Computed properties of TaVNb2As2P2 (Pmm2)

TaVNb2As2P2 was derived from TaNbAsP (Imm2; itself made from NbP by substitution) by making a 1 + 1 superlattice of Ta and V (100) planes (on the ordered crystal's own axes).

VASP relaxed the cell in PBEsol, with PBE PAW potentials (P, V_sv, As, Nb_sv, Ta_pv), a 500 eV cutoff, Gaussian smearing of 0.1 eV. A copy was also relaxed with the machine-learned potential PET-OMAD-S.

Computing times, on virtual CPUs of a shared server
Method | k-points | One run
PBEsol (VASP) | 11×11×3 | not given
r2SCAN (GPAW) | 11×11×3 | 3.6 min on 8 CPUs
PET-OMAD-S | n/a | under 1 s on 1 CPU
One run is the wall time to compute the 8-atom cell from scratch, at fixed geometry with those k-points, plus any analysis of its bands, orbitals and charges, which differs between methods.

The density of states is a broadened average over interpolated bands, and can be 20% or more from the value at the Fermi level itself. The formation energy's elemental references include orthorhombic P.

Orthorhombic, Pmm2 (No. 25), with a = 3.309 Å, b = 3.366 Å, c = 11.278 Å
P 1a (0, 0, 0.0782), 1d (1/2, 1/2, 0.5924)
As 1b (0, 1/2, 0.3362), 1c (1/2, 0, 0.8229)
Nb 1a (0, 0, 0.5109), 1d (1/2, 1/2, 0.9983)
V 1b (0, 1/2, 0.7470)
Ta 1c (1/2, 0, 0.2446)

Property | Method and value
Formation energy (eV/atom) | PBEsol gives −0.832, PET-OMAD-S gives −0.842
Volume per atom (Å³) | PBEsol gives 15.70, PET-OMAD-S gives 15.73
Bulk modulus (GPa) | PET-OMAD-S gives 172
Density of states within 0.4 eV of E_F (states/eV per atom) | PBEsol gives 0.31

It has no band gap in PBEsol, and the states at the Fermi level are mainly V d and Nb d.

At 0 K, PET-OMAD-S finds no imaginary vibration in a supercell of 32 atoms.